Computed properties of KTlO (R-3m)

This crystal was built from LiTlO (R-3m) by replacing Li by K.

The geometry is from HSE06+D3 (VASP, 520 eV cutoff) under symmetry constraints. Values from r2SCAN+D3(BJ) (VASP) follow a separate relaxation.

Computing times, on virtual CPUs of a shared Intel Xeon server
Method | k-points | One run
HSE06+D3 (VASP) | 4×4×4 | 9.4 min on 16 CPUs
r2SCAN+D3(BJ) (VASP) | 7×7×7 | 3.9 min on 1 CPU
r2SCAN+rVV10 (VASP) | 7×7×7 | 3.4 min on 4 CPUs
DD-RSH-CAM (VASP) | 4×4×4 | 6.9 min on 16 CPUs
One run is the wall time to compute the 6-atom cell from scratch, at fixed geometry with those k-points, plus any analysis of its bands, orbitals and charges, which differs between methods. One run of DD-RSH-CAM (VASP) leaves out the run for its permittivity. Semilocal runs correct the energies, forces and stresses of HSE06+D3 (VASP) for a coarse k-mesh, and a single run's time leaves them out.

An atom moved by 0.9 Å as the cell relaxed, so its bonds may not be those that it was built with. A machine-learned potential finds that this structure, once disturbed, distorts and gains at least 90 meV per atom. Spin-orbit coupling is left out of the properties listed below, though the crystal holds Tl. HSE06+D3 (VASP): In tests on layered crystals, this functional mostly had a layer's own lattice within 1%, but put the layers 2 to 3% too far apart. The HSE06+D3 k-mesh is coarse, which can put its gap about 0.05 eV off.

The crystal is trigonal (R-3m). Its primitive cell in extended XYZ format, in Å:
6
Lattice="-1.9216 3.3283 0 1.9216 3.3283 0 -1.9216 -1.1094 -10.851" pbc="T T T"
K 0 2.219 -6.679
K -1.922 3.328 -4.172
O 0 2.219 -3.03
O -1.922 3.328 -7.821
Tl -1.922 1.109 -9.263
Tl 0 4.438 -1.588

Property | Method and value
Band gap (eV) | HSE06+D3 gives 1.83, r2SCAN+D3(BJ) gives 1.46
Formation energy (eV/atom) | r2SCAN+D3(BJ) gives −0.925
Volume per atom (Å³) | HSE06+D3 gives 23.13, r2SCAN+D3(BJ) gives 22.58
Harmonic-mean electron mass (m_e) | r2SCAN+D3(BJ) gives 0.312

In HSE06+D3 the gap is indirect. LDA in the program Quantum ESPRESSO disagrees on the band gap, giving 0.96 eV. All-electron LDA in the program Elk disagrees on the band gap, giving 0.97 eV.

A sample of this composition has been made, with a cell that fits C2/m (quoted by Sabrowsky, 1978).

At 0 K, rev-vdW-DF2 in the program VASP finds almost no stiffness against one strain, though local-orbital LDA in the program SIESTA finds no imaginary vibration at the zone centre.